Relaxed structures from a DFT study of Sc on In's site in InP (F-43m)

They can include metastable forms and reference structures, such as a clean host or a free molecule. Learned potentials proposed many of the starting structures, and made any amorphous part.

A periodic cell (In26P27Sc), relaxed in r2SCAN+rVV10:
54
Lattice="-8.8286 0 8.8286 0 8.8286 8.8286 -8.8286 8.8286 0" pbc="T T T"
In -5.888 2.956 2.943
In -2.953 0.015 2.953
In -8.836 5.877 2.961
P -4.412 4.418 4.415
P -7.359 7.362 4.413
P -10.3 10.304 4.418
In -5.875 0.015 5.875
In -8.828 2.942 5.897
In -2.942 2.954 5.887
In -11.771 5.891 5.888
In -5.884 5.899 5.881
In -8.831 8.834 5.886
P -7.355 4.425 7.354
P -10.299 7.358 7.359
P -4.414 7.362 7.356
P -13.238 10.303 7.357
P -7.357 10.301 7.358
P -10.296 13.247 7.357
In -11.76 2.942 8.834
In -5.894 2.947 8.821
In -14.695 5.877 8.825
In -8.829 5.891 8.829
In -2.961 5.879 8.827
In -11.771 8.835 8.828
In -5.885 8.835 8.829
In -8.828 11.776 8.827
Sc -8.819 17.575 8.838
P -10.302 4.424 10.306
P -13.243 7.363 10.301
P -7.358 7.359 10.3
P -16.206 10.298 10.276
P -10.299 10.302 10.3
P -4.418 10.305 10.303
P -13.253 13.232 10.299
P -7.359 13.247 10.299
P -10.333 16.166 10.327
In -8.832 2.946 11.764
In -11.774 5.901 11.775
In -5.888 5.892 11.767
In -8.828 8.835 11.771
In -14.716 8.851 11.77
In -11.771 11.778 11.768
P -10.298 7.363 13.245
P -13.24 10.309 13.246
P -7.357 10.304 13.241
P -16.183 13.233 13.232
P -13.242 16.184 13.243
P -10.302 13.229 13.257
In -8.824 5.88 14.696
In -11.766 8.85 14.72
In -14.716 11.778 14.716
P -10.27 10.285 16.22
P -13.228 13.229 16.187
P -16.154 16.166 16.157

A periodic cell (In26P27Sc, charge +2), relaxed in r2SCAN+rVV10:
54
Lattice="-8.8286 0 8.8286 0 8.8286 8.8286 -8.8286 8.8286 0" pbc="T T T"
In -2.741 2.848 0.185
Sc -8.372 8.191 0.451
In -5.878 2.932 2.951
P -7.495 7.393 4.298
P -4.453 4.483 4.376
P -10.34 10.343 4.364
In -3.284 8.621 5.551
In -2.995 2.978 5.825
In -5.914 6.007 5.781
In -8.901 8.88 5.848
In -0.049 5.851 5.861
In -5.927 11.775 5.901
In -8.65 2.842 6.09
P -7.33 4.604 7.327
P -10.332 7.386 7.326
P -13.287 10.342 7.307
P -7.389 10.286 7.328
P -10.335 13.217 7.32
P -4.438 7.4 7.376
P -9.362 1.514 8.306
In -5.837 3.113 8.714
In -5.804 14.495 8.743
In -2.964 5.846 8.784
In -8.825 6.02 8.834
In -11.811 8.881 8.755
In -5.911 8.903 8.841
In -8.865 11.754 8.792
P -16.581 10.661 9.896
P -13.368 7.4 10.16
P -10.333 4.607 10.331
P -7.332 7.412 10.328
P -10.331 10.287 10.267
P -4.378 10.258 10.338
P -7.373 13.178 10.284
P -13.249 13.26 10.313
P -10.38 16.005 10.4
In -14.863 8.843 11.63
In -11.884 6.013 11.741
In -8.82 8.903 11.747
In -11.758 11.772 11.732
In -8.932 3.116 11.814
In -5.878 5.926 11.777
In -11.776 17.594 11.812
In -8.913 14.492 11.857
P -13.416 10.34 13.072
P -10.289 7.404 13.219
P -16.171 13.265 13.238
P -7.321 10.258 13.278
P -13.187 16.102 13.293
P -10.281 13.009 13.408
In -14.67 17.592 14.701
In -11.732 14.618 14.754
P -16.082 16.006 16.099
P -13.079 13.011 16.207

A periodic cell (In26P27Sc, charge -1, atomic moments summing to 0.5 μB), relaxed in r2SCAN+rVV10:
54
Lattice="-8.8286 0 8.8286 0 8.8286 8.8286 -8.8286 8.8286 0" pbc="T T T"
Sc -8.82 8.815 0.012
In -5.888 2.948 2.944
In -0.008 2.947 2.944
P -4.415 4.423 4.413
P -7.368 7.359 4.406
P -10.314 10.299 4.409
In -2.943 2.954 5.882
In -5.889 5.906 5.88
In -8.834 8.84 5.88
P -7.353 4.419 7.35
P -13.244 10.301 7.339
P -10.302 7.359 7.356
P -4.412 7.355 7.363
P -7.359 10.305 7.36
P -10.298 13.253 7.354
In -5.886 2.942 8.821
In -8.831 5.886 8.826
In -11.778 8.841 8.823
In -5.881 8.837 8.833
In -8.826 11.795 8.832
In -2.933 11.751 8.827
In -11.77 14.715 8.849
P -10.309 4.42 10.303
P -13.248 7.358 10.288
P -7.358 7.356 10.299
P -16.184 10.327 10.306
P -10.297 10.305 10.299
P -4.415 10.297 10.316
P -13.255 13.235 10.3
P -7.353 13.253 10.306
P -10.287 16.171 10.29
In -11.775 5.906 11.769
In -5.883 5.893 11.774
In -14.716 8.846 11.766
In -8.824 8.836 11.777
In -11.771 11.786 11.776
In -8.853 14.703 11.771
In -11.763 17.625 11.757
P -10.293 7.355 13.248
P -13.245 10.305 13.243
P -7.343 10.294 13.246
P -16.184 13.237 13.235
P -13.241 16.194 13.245
P -10.299 13.228 13.266
In -11.769 8.847 14.717
In -14.708 11.787 14.718
In -8.827 11.756 14.721
In -17.633 14.719 14.718
In -11.773 14.712 14.712
In -14.729 17.623 14.726
P -10.287 10.293 16.191
P -13.213 13.227 16.187
P -16.195 16.175 16.207
In -14.713 14.701 17.631

A periodic cell (In63P64Sc), relaxed in r2SCAN+rVV10:
128
Lattice="-11.7714 0 11.7714 0 11.7714 11.7714 -11.7714 11.7714 0" pbc="T T T"
In -2.941 2.941 0
In -5.884 5.883 0.004
In -5.885 2.944 2.946
In -8.829 5.888 2.943
In -2.943 5.889 2.944
P -4.415 4.418 4.415
P -7.358 7.36 4.414
P -10.303 10.3 4.414
P -13.245 13.243 4.414
In -5.886 -0.001 5.886
In -8.827 2.943 5.887
In -2.945 2.944 5.885
In -11.769 5.883 5.888
In -5.886 5.891 5.886
In -0.002 5.883 5.885
In -14.716 8.827 5.89
In -8.83 8.831 5.885
In -11.773 11.772 5.886
In -5.885 11.768 5.887
In -8.83 14.712 5.886
P -7.357 4.418 7.357
P -10.301 7.358 7.357
P -4.414 7.36 7.357
P -13.244 10.3 7.358
P -7.358 10.3 7.358
P -16.187 13.243 7.356
P -10.302 13.243 7.358
P -13.245 16.185 7.357
In -11.774 2.941 8.831
In -5.887 2.944 8.826
In -14.711 5.881 8.833
In -8.829 5.889 8.829
In -2.943 5.888 8.828
In -17.653 8.826 8.828
In -11.772 8.83 8.829
In -5.886 8.831 8.83
In -14.715 11.773 8.828
In -8.829 11.773 8.829
In -2.944 11.774 8.828
In -11.773 14.715 8.828
In -5.884 14.712 8.832
In -8.827 17.652 8.828
P -10.299 4.416 10.299
P -13.242 7.357 10.301
P -7.357 7.358 10.301
P -16.185 10.3 10.299
P -10.3 10.3 10.301
P -4.414 10.3 10.302
P -19.128 13.242 10.298
P -13.243 13.243 10.3
P -7.358 13.242 10.302
P -16.186 16.185 10.297
P -10.3 16.184 10.3
P -13.242 19.128 10.299
In -8.829 2.942 11.773
In -11.772 5.885 11.772
In -5.887 5.883 11.768
In -14.714 8.829 11.772
In -8.829 8.829 11.772
In -17.657 11.772 11.77
In -11.771 11.772 11.772
In -5.886 11.772 11.774
In -14.715 14.716 11.77
In -8.828 14.715 11.773
In -11.772 17.657 11.771
In -14.723 20.591 11.775
Sc -11.77 23.523 11.773
P -13.243 4.415 13.245
P -16.186 7.358 13.243
P -10.3 7.357 13.243
P -19.129 10.3 13.241
P -13.242 10.301 13.243
P -7.358 10.3 13.244
P -22.073 13.237 13.24
P -16.184 13.243 13.241
P -10.3 13.243 13.243
P -4.414 13.242 13.246
P -19.128 16.184 13.24
P -13.242 16.184 13.242
P -7.357 16.185 13.246
P -16.191 19.121 13.246
P -10.3 19.128 13.243
P -13.251 22.06 13.25
In -8.831 5.882 14.711
In -17.658 8.831 14.713
In -11.771 8.83 14.715
In -5.889 8.826 14.715
In -20.597 11.775 14.718
In -14.714 11.773 14.714
In -8.828 11.773 14.715
In -23.54 14.714 14.714
In -17.657 14.713 14.713
In -11.771 14.715 14.715
In -14.716 17.652 14.715
In -11.777 20.59 14.723
In -14.72 23.537 14.72
P -13.241 7.358 16.187
P -16.184 10.3 16.185
P -10.299 10.3 16.186
P -19.125 13.241 16.189
P -13.241 13.242 16.186
P -7.356 13.242 16.188
P -22.073 16.184 16.187
P -16.186 16.18 16.188
P -10.298 16.185 16.187
P -19.129 19.121 16.185
P -13.248 19.121 16.192
P -16.189 22.066 16.189
In -14.712 8.831 17.658
In -8.827 8.827 17.654
In -11.769 11.772 17.658
In -14.711 14.712 17.659
In -17.656 17.653 17.658
P -13.24 10.3 19.13
P -16.187 13.241 19.128
P -10.298 13.242 19.13
P -19.126 16.18 19.129
P -13.24 16.184 19.13
P -22.067 19.121 19.123
P -16.183 19.12 19.131
P -19.125 22.066 19.126
In -23.536 20.591 20.592
In -20.594 23.537 20.595
P -13.238 13.235 22.077
P -16.185 16.184 22.076
P -19.122 19.121 22.068
P -22.063 22.061 22.065
In -20.591 20.59 23.539

A periodic cell (In26P27Sc), relaxed in HSE06:
54
Lattice="-8.8286 0 8.8286 0 8.8286 8.8286 -8.8286 8.8286 0" pbc="T T T"
In -5.888 2.956 2.943
In -2.953 0.015 2.953
In -8.836 5.877 2.961
P -4.412 4.418 4.415
P -7.359 7.362 4.413
P -10.3 10.304 4.418
In -5.875 0.015 5.875
In -8.828 2.942 5.897
In -2.942 2.954 5.887
In -11.771 5.891 5.888
In -5.884 5.899 5.881
In -8.831 8.834 5.886
P -7.355 4.425 7.354
P -10.299 7.358 7.359
P -4.414 7.362 7.356
P -13.238 10.303 7.357
P -7.357 10.301 7.358
P -10.296 13.247 7.357
In -11.76 2.942 8.834
In -5.894 2.947 8.821
In -14.695 5.877 8.825
In -8.829 5.891 8.829
In -2.961 5.879 8.827
In -11.771 8.835 8.828
In -5.885 8.835 8.829
In -8.828 11.776 8.827
Sc -8.819 17.575 8.838
P -10.302 4.424 10.306
P -13.243 7.363 10.301
P -7.358 7.359 10.3
P -16.206 10.298 10.276
P -10.299 10.302 10.3
P -4.418 10.305 10.303
P -13.253 13.232 10.299
P -7.359 13.247 10.299
P -10.333 16.166 10.327
In -8.832 2.946 11.764
In -11.774 5.901 11.775
In -5.888 5.892 11.767
In -8.828 8.835 11.771
In -14.716 8.851 11.77
In -11.771 11.778 11.768
P -10.298 7.363 13.245
P -13.24 10.309 13.246
P -7.357 10.304 13.241
P -16.183 13.233 13.232
P -13.242 16.184 13.243
P -10.302 13.229 13.257
In -8.824 5.88 14.696
In -11.766 8.85 14.72
In -14.716 11.778 14.716
P -10.27 10.285 16.22
P -13.228 13.229 16.187
P -16.154 16.166 16.157

A periodic cell (In26P27Sc, charge +2), relaxed in HSE06:
54
Lattice="-8.8286 0 8.8286 0 8.8286 8.8286 -8.8286 8.8286 0" pbc="T T T"
In -2.841 2.98 0.142
In -5.856 2.933 2.973
In -5.847 8.61 2.982
P -4.413 4.467 4.415
P -7.473 7.346 4.376
P -10.32 10.321 4.378
In -3.187 8.605 5.64
In -5.852 5.993 5.838
In -2.965 2.949 5.863
In -8.881 8.878 5.877
In -5.923 11.752 5.898
In -8.819 14.616 5.863
In -8.69 2.979 5.988
P -7.317 4.613 7.326
P -10.325 7.381 7.332
P -13.277 10.32 7.336
P -4.393 7.388 7.432
P -7.365 10.275 7.352
P -10.307 13.202 7.351
P -9.553 1.73 8.11
In -5.913 3.043 8.711
In -8.818 6.014 8.839
In -11.779 8.878 8.776
In -8.836 11.742 8.82
In -5.842 14.539 8.782
In -11.795 14.618 8.838
In -5.884 8.898 8.869
Sc -8.724 17.172 8.933
P -16.761 10.609 9.717
P -13.281 7.347 10.184
P -10.33 4.613 10.343
P -7.323 7.405 10.334
P -10.305 10.275 10.291
P -4.365 10.302 10.334
P -13.296 13.19 10.309
P -7.351 13.172 10.306
P -10.389 16.014 10.413
In -8.941 3.041 11.742
In -11.759 11.752 11.733
In -5.882 5.896 11.776
In -11.819 5.992 11.805
In -8.788 8.898 11.773
In -8.875 14.54 11.815
In -11.78 17.62 11.802
P -13.336 10.299 13.149
P -16.177 13.19 13.191
P -10.226 7.387 13.264
P -7.324 10.302 13.293
P -10.311 13.096 13.341
P -13.223 16.139 13.265
In -11.757 14.676 14.728
In -14.686 17.619 14.707
P -16.073 16.012 16.098
P -13.143 13.095 16.176

A periodic cell (In26P27Sc, charge -1, net moment 1 μB), relaxed in HSE06:
54
Lattice="-8.8286 0 8.8286 0 8.8286 8.8286 -8.8286 8.8286 0" pbc="T T T"
In -5.882 2.938 2.947
P -4.415 4.425 4.414
P -7.364 7.357 4.403
P -10.311 10.301 4.4
In -2.946 2.943 5.881
In -5.892 5.904 5.887
In -8.833 8.842 5.873
P -13.255 10.302 7.345
P -7.354 4.412 7.354
P -10.299 7.362 7.355
P -4.406 7.355 7.363
P -7.356 10.302 7.357
P -10.304 13.243 7.353
In -8.831 5.885 8.826
Sc -17.649 8.834 8.837
In -11.783 8.841 8.822
In -5.877 8.837 8.833
In -14.714 11.772 8.837
In -8.83 11.786 8.828
In -11.756 14.718 8.851
P -10.302 4.412 10.303
P -13.253 7.359 10.293
P -7.357 7.357 10.301
P -16.178 10.332 10.313
P -10.301 10.301 10.301
P -4.402 10.295 10.312
P -13.245 13.243 10.298
P -7.351 13.239 10.306
P -10.276 16.175 10.276
In -11.77 5.904 11.765
In -8.825 8.838 11.781
In -14.722 8.852 11.763
In -17.649 11.776 11.775
In -11.775 11.782 11.776
In -14.71 14.716 11.776
In -8.851 14.714 11.753
In -11.752 17.605 11.752
P -13.242 10.293 13.242
P -16.188 13.249 13.247
P -10.294 13.239 13.248
P -13.241 16.19 13.245
P -10.295 7.355 13.251
P -7.345 10.295 13.257
In -11.766 8.851 14.72
In -14.71 11.781 14.71
In -8.836 11.763 14.718
In -17.636 14.724 14.735
In -11.773 14.711 14.71
In -14.733 17.604 14.736
P -10.301 10.31 16.18
P -13.231 13.234 16.188
P -16.205 16.176 16.218
In -11.765 11.759 17.648
In -14.727 14.709 17.632

A periodic cell (In26P27Sc), relaxed in DD-RSH-CAM:
54
Lattice="-8.8286 0 8.8286 0 8.8286 8.8286 -8.8286 8.8286 0" pbc="T T T"
In -2.949 0.009 2.948
In -5.888 2.954 2.942
In -8.837 5.882 2.956
P -4.415 4.421 4.415
P -7.357 7.364 4.408
P -10.299 10.303 4.413
In -5.88 0.009 5.88
In -8.833 2.937 5.901
In -2.941 2.954 5.885
In -11.771 5.889 5.888
In -5.888 5.899 5.884
In -8.829 8.834 5.884
P -7.356 4.418 7.355
P -10.3 7.36 7.358
P -4.41 7.363 7.355
P -13.241 10.305 7.356
P -7.357 10.302 7.358
P -10.297 13.25 7.359
In -11.758 2.937 8.828
In -5.897 2.942 8.827
In -14.7 5.882 8.823
In -8.829 5.891 8.828
In -2.957 5.884 8.831
In -11.774 8.835 8.828
In -5.884 8.835 8.829
In -8.828 11.779 8.828
Sc -8.818 17.583 8.838
P -10.301 4.419 10.302
P -13.247 7.363 10.303
P -7.357 7.36 10.3
P -16.213 10.29 10.271
P -10.299 10.302 10.3
P -4.414 10.305 10.302
P -13.251 13.233 10.297
P -7.359 13.252 10.3
P -10.32 16.175 10.315
In -8.827 2.942 11.761
In -11.771 5.899 11.772
In -5.887 5.89 11.768
In -8.828 8.836 11.774
In -14.72 8.854 11.765
In -11.771 11.776 11.77
P -10.301 7.364 13.248
P -13.24 10.301 13.245
P -7.356 10.305 13.245
P -16.186 13.233 13.235
P -13.242 16.186 13.244
P -10.298 13.231 13.254
In -8.823 5.884 14.7
In -11.761 8.854 14.725
In -14.714 11.776 14.715
P -10.263 10.278 16.226
P -13.231 13.231 16.19
P -16.167 16.175 16.169

A periodic cell (In26P27Sc, charge +2), relaxed in DD-RSH-CAM:
54
Lattice="-8.8286 0 8.8286 0 8.8286 8.8286 -8.8286 8.8286 0" pbc="T T T"
In -2.78 2.905 0.178
Sc -8.539 8.284 0.287
In -5.992 8.744 2.84
In -5.872 2.916 2.958
P -7.487 7.374 4.331
P -4.442 4.468 4.387
P -10.334 10.332 4.373
In -3.275 8.602 5.553
In -2.987 2.964 5.84
In -5.888 5.998 5.8
In -8.891 8.877 5.861
In -5.924 11.764 5.9
In -8.853 14.658 5.868
In -8.655 2.903 6.051
P -7.316 4.61 7.331
P -10.328 7.383 7.33
P -13.283 10.332 7.321
P -7.385 10.289 7.337
P -10.327 13.212 7.331
P -4.419 7.397 7.393
P -9.427 1.619 8.237
In -5.858 3.084 8.721
In -8.821 6.018 8.837
In -11.797 8.878 8.766
In -5.903 8.9 8.84
In -8.85 11.76 8.807
In -5.809 14.506 8.766
In -11.789 14.659 8.804
P -16.631 10.641 9.848
P -13.329 7.377 10.17
P -10.327 4.611 10.344
P -7.328 7.413 10.329
P -10.32 10.289 10.272
P -4.371 10.268 10.33
P -13.262 13.241 10.315
P -7.358 13.175 10.299
P -10.377 16.003 10.414
In -11.758 11.763 11.733
In -8.933 3.083 11.797
In -5.881 5.916 11.776
In -11.859 5.999 11.769
In -8.818 8.899 11.754
In -8.891 14.506 11.848
In -11.777 17.602 11.808
P -13.408 10.324 13.078
P -10.265 7.396 13.237
P -16.171 13.241 13.224
P -7.329 10.268 13.286
P -13.201 16.119 13.283
P -10.291 13.039 13.387
In -11.741 14.64 14.744
In -14.678 17.602 14.706
P -16.069 16.002 16.107
P -13.097 13.038 16.195

A periodic cell (In26P27Sc, charge -1, net moment 1 μB), relaxed in DD-RSH-CAM:
54
Lattice="-8.8286 0 8.8286 0 8.8286 8.8286 -8.8286 8.8286 0" pbc="T T T"
In -5.881 2.937 2.948
P -4.415 4.426 4.414
P -7.367 7.357 4.4
P -10.311 10.299 4.401
In -2.947 2.942 5.88
In -5.892 5.907 5.885
In -8.832 8.841 5.874
P -13.255 10.299 7.345
P -7.354 4.415 7.352
P -10.3 7.362 7.354
P -4.404 7.355 7.365
P -7.355 10.303 7.356
P -10.304 13.242 7.352
In -5.886 2.944 8.831
In -8.832 5.886 8.825
Sc -17.651 8.84 8.837
In -11.781 8.84 8.823
In -5.879 8.837 8.832
In -8.829 11.786 8.829
In -2.934 11.757 8.823
In -5.901 14.703 8.803
In -11.753 14.717 8.851
P -10.304 4.415 10.304
P -13.256 7.358 10.289
P -7.358 7.357 10.301
P -16.183 10.332 10.306
P -10.302 10.303 10.302
P -4.403 10.295 10.311
P -13.245 13.243 10.298
P -7.35 13.238 10.307
P -10.267 16.182 10.271
In -11.752 17.607 11.75
In -11.772 5.907 11.765
In -14.726 8.848 11.759
In -8.826 8.837 11.78
In -17.653 11.777 11.775
In -11.774 11.783 11.778
In -14.71 14.718 11.776
In -8.852 14.707 11.752
P -13.244 10.291 13.241
P -16.188 13.248 13.245
P -13.24 16.193 13.246
P -10.293 7.354 13.253
P -7.346 10.294 13.256
P -10.294 13.237 13.254
In -11.765 8.848 14.721
In -14.708 11.782 14.711
In -8.833 11.76 14.72
In -17.633 14.722 14.737
In -11.772 14.709 14.712
In -14.736 17.606 14.736
P -10.294 10.305 16.187
P -13.226 13.233 16.189
P -16.211 16.184 16.228
